Relaxed structures: LaAlO3

Biaxial strain was applied to LaAlO3 in the (10-10) plane. Positive strain is tensile. The atoms and the rest of the lattice relaxed, so that the only stress is the imposed one.

LaAlO3 (R-3c), relaxed in HSE06 (VASP):
{"group": "R-3c", "cell": {"a": 5.359, "c": 13.068}, "sites": [["Al", "6b", 0, 0, 0], ["La", "6a", 0, 0, 0.25], ["O", "18e", 0, 0.4647, 0.75]]}

LaAlO3 (R-3c), -1% biaxial strain in the (10-10) plane, relaxed in HSE06 (VASP):
{"group": "C2/c", "cell": {"a": 9.182, "b": 5.304, "c": 5.303, "beta": 124.25}, "sites": [["Al", "4d", 0.25, 0.25, 0.5], ["La", "4e", 0, 0.2497, 0.75], ["O", "4e", 0, 0.274, 0.25], ["O", "8f", 0.238, 0.025, 0.213]]}

LaAlO3 (R-3c), -1% biaxial strain in the (10-10) plane, relaxed in PBEsol (Quantum ESPRESSO):
{"group": "C2/c", "cell": {"a": 9.182, "b": 5.306, "c": 5.303, "beta": 124.19}, "sites": [["Al", "4d", 0.25, 0.25, 0.5], ["La", "4e", 0, 0.2498, 0.75], ["O", "4e", 0, 0.2741, 0.25], ["O", "8f", 0.238, 0.0264, 0.2115]]}

LaAlO3 (R-3c), -1% biaxial strain in the (10-10) plane, relaxed in r2SCAN (VASP):
{"group": "C2/c", "cell": {"a": 9.205, "b": 5.31, "c": 5.315, "beta": 124.31}, "sites": [["Al", "4d", 0.25, 0.25, 0.5], ["La", "4e", 0, 0.2496, 0.75], ["O", "4e", 0, 0.2691, 0.25], ["O", "8f", 0.2404, 0.0223, 0.2181]]}

LaAlO3 (R-3c), +1% biaxial strain in the (10-10) plane, relaxed in HSE06 (VASP):
{"group": "C2/c", "cell": {"a": 9.202, "b": 5.411, "c": 5.366, "beta": 124.96}, "sites": [["Al", "4d", 0.25, 0.25, 0.5], ["La", "4e", 0, 0.2496, 0.75], ["O", "4e", 0, 0.2932, 0.25], ["O", "8f", 0.228, 0.0119, 0.2161]]}

LaAlO3 (R-3c), +1% biaxial strain in the (10-10) plane, relaxed in PBEsol (Quantum ESPRESSO):
{"group": "C2/c", "cell": {"a": 9.199, "b": 5.413, "c": 5.366, "beta": 124.97}, "sites": [["Al", "4d", 0.25, 0.25, 0.5], ["La", "4e", 0, 0.2492, 0.75], ["O", "4e", 0, 0.2962, 0.25], ["O", "8f", 0.2264, 0.0095, 0.2169]]}

LaAlO3 (R-3c), +1% biaxial strain in the (10-10) plane, relaxed in r2SCAN (VASP):
{"group": "C2/c", "cell": {"a": 9.221, "b": 5.418, "c": 5.382, "beta": 124.98}, "sites": [["Al", "4d", 0.25, 0.25, 0.5], ["La", "4e", 0, 0.2498, 0.75], ["O", "4e", 0, 0.2884, 0.25], ["O", "8f", 0.2306, 0.0096, 0.2209]]}

LaAlO3 (R-3c), +2% biaxial strain in the (10-10) plane, relaxed in HSE06 (VASP):
{"group": "C2/c", "cell": {"a": 9.154, "b": 5.464, "c": 5.401, "beta": 124.67}, "sites": [["Al", "4d", 0.25, 0.25, 0.5], ["La", "4e", 0, 0.2501, 0.75], ["O", "4e", 0, 0.295, 0.25], ["O", "8f", 0.2272, 0.0157, 0.2114]]}

LaAlO3 (R-3c), +2% biaxial strain in the (10-10) plane, relaxed in PBEsol (Quantum ESPRESSO):
{"group": "C2/c", "cell": {"a": 9.149, "b": 5.467, "c": 5.397, "beta": 124.65}, "sites": [["Al", "4d", 0.25, 0.25, 0.5], ["La", "4e", 0, 0.2499, 0.75], ["O", "4e", 0, 0.2974, 0.25], ["O", "8f", 0.226, 0.0148, 0.2111]]}

LaAlO3 (R-3c), +2% biaxial strain in the (10-10) plane, relaxed in r2SCAN (VASP):
{"group": "C2/c", "cell": {"a": 9.174, "b": 5.471, "c": 5.416, "beta": 124.69}, "sites": [["Al", "4d", 0.25, 0.25, 0.5], ["La", "4e", 0, 0.2503, 0.75], ["O", "4e", 0, 0.2908, 0.25], ["O", "8f", 0.2294, 0.0136, 0.2157]]}

LaAlO3 (R-3c), +2% biaxial strain in the (10-10) plane, other dimensions held, relaxed in HSE06 (VASP):
{"group": "C2/c", "cell": {"a": 9.279, "b": 5.464, "c": 5.412, "beta": 124.85}, "sites": [["Al", "4d", 0.25, 0.25, 0.5], ["La", "4e", 0, 0.2499, 0.75], ["O", "4e", 0, 0.2948, 0.25], ["O", "8f", 0.2274, 0.0175, 0.2099]]}

LaAlO3 (R-3c), +2% biaxial strain in the (10-10) plane, other dimensions held, relaxed in PBEsol (Quantum ESPRESSO):
{"group": "C2/c", "cell": {"a": 9.283, "b": 5.467, "c": 5.412, "beta": 124.87}, "sites": [["Al", "4d", 0.25, 0.25, 0.5], ["La", "4e", 0, 0.2493, 0.75], ["O", "4e", 0, 0.2982, 0.25], ["O", "8f", 0.2255, 0.0152, 0.2103]]}

LaAlO3 (R-3c), +2% biaxial strain in the (10-10) plane, other dimensions held, relaxed in r2SCAN (VASP):
{"group": "C2/c", "cell": {"a": 9.291, "b": 5.471, "c": 5.424, "beta": 124.81}, "sites": [["Al", "4d", 0.25, 0.25, 0.5], ["La", "4e", 0, 0.2499, 0.75], ["O", "4e", 0, 0.2908, 0.25], ["O", "8f", 0.2294, 0.0151, 0.2143]]}
